Relaxed structures: In2GeSiO7

In In2GeSiO7, one O atom in 21 (site 4 of 5) was replaced by N, F or Cl. All runs used one cell of 33 atoms, in which the atoms and the lattice relaxed.

N substituting for O (site 4 of 5) in In2GeSiO7 (Cm), 1 in 21, spin-polarized, relaxed in PBEsol (VASP):
33
Lattice="-5.5685 0 -4.7835 -4.3326 -4.4063 4.7488 -4.3326 4.4063 4.7488" pbc="T T T"
Ge -4.401 0 -2.881
O -6.112 0 -2.475
Si -7.645 0 -1.969
N -3.727 0 -1.206
O -7.91 -1.352 -1.057
O -7.91 1.352 -1.057
In -9.875 -1.691 -0.052
In -9.875 1.691 -0.052
In -6.588 -2.707 -0.031
In -6.588 2.707 -0.031
O -8.521 -2.915 0.957
O -5.231 -1.483 1.011
O -5.231 1.483 1.011
O -8.521 2.915 0.957
O -9.677 0 1.424
O -3.004 0 1.457
Ge -5.496 0 1.923
O -7.223 0 2.197
Si -8.725 0 2.787
O -11.461 0 3.525
O -4.838 0 3.545
O -5.583 -3.055 3.686
O -8.972 -1.349 3.708
O -8.972 1.349 3.708
O -5.583 3.055 3.686
In -7.612 -2.704 4.755
In -7.612 2.704 4.755
O -6.231 -1.505 5.755
O -6.231 1.505 5.755
O -10.708 0 6.207
Ge -6.468 0 6.651
O -8.219 0 6.826
Si -9.677 0 7.52

F substituting for O (site 4 of 5) in In2GeSiO7 (Cm), 1 in 21, relaxed in PBEsol (VASP):
33
Lattice="-5.5834 0 -4.8345 -4.2767 -4.4568 4.7198 -4.2767 4.4568 4.7198" pbc="T T T"
Ge -4.34 0 -3.058
O -6.047 0 -2.604
Si -7.585 0 -2.099
O -7.872 -1.354 -1.187
F -3.886 0 -1.234
O -7.872 1.354 -1.187
In -6.538 -2.695 -0.132
In -9.835 -1.683 -0.131
In -9.835 1.683 -0.131
In -6.538 2.695 -0.132
O -8.452 -2.883 0.908
O -8.452 2.883 0.908
O -5.162 -1.502 0.951
O -5.162 1.502 0.951
O -9.603 0 1.361
O -2.954 0 1.368
Ge -5.411 0 1.861
O -7.144 0 2.06
Si -8.623 0 2.695
O -11.422 0 3.508
O -4.813 0 3.512
O -8.849 -1.357 3.63
O -8.849 1.357 3.63
O -5.638 -3.098 3.689
O -5.638 3.098 3.689
In -7.513 -2.652 4.775
In -7.513 2.652 4.775
O -6.134 -1.498 5.798
O -6.134 1.498 5.798
O -10.738 0 6.194
Ge -6.42 0 6.685
O -8.198 0 6.814
Si -9.671 0 7.488

Cl substituting for O (site 4 of 5) in In2GeSiO7 (Cm), 1 in 21, relaxed in PBEsol (VASP):
33
Lattice="-5.5959 0 -5.0145 -4.1735 -4.4669 4.7645 -4.1735 4.4669 4.7645" pbc="T T T"
Ge -4.416 0 -3.401
O -6.21 0 -3.3
Si -7.532 0 -2.337
O -7.702 -1.336 -1.373
O -7.702 1.336 -1.373
Cl -4.438 0 -1.203
In -9.721 -1.669 -0.287
In -9.721 1.669 -0.287
In -6.417 -2.681 -0.219
In -6.417 2.681 -0.219
O -8.338 -2.854 0.733
O -8.338 2.854 0.733
O -5.076 -1.603 1.039
O -5.076 1.603 1.039
O -9.445 0 1.297
O -3.098 0 1.459
Ge -5.198 0 1.867
O -6.967 0 1.984
Si -8.442 0 2.618
O -11.246 0 3.477
O -8.662 -1.342 3.592
O -4.776 0 3.596
O -8.662 1.342 3.592
O -5.573 -3.108 3.716
O -5.573 3.108 3.716
In -7.349 -2.558 4.849
In -7.349 2.558 4.849
O -5.951 -1.493 5.907
O -5.951 1.493 5.907
O -10.562 0 6.223
Ge -6.218 0 6.824
O -8.011 0 6.92
Si -9.516 0 7.539
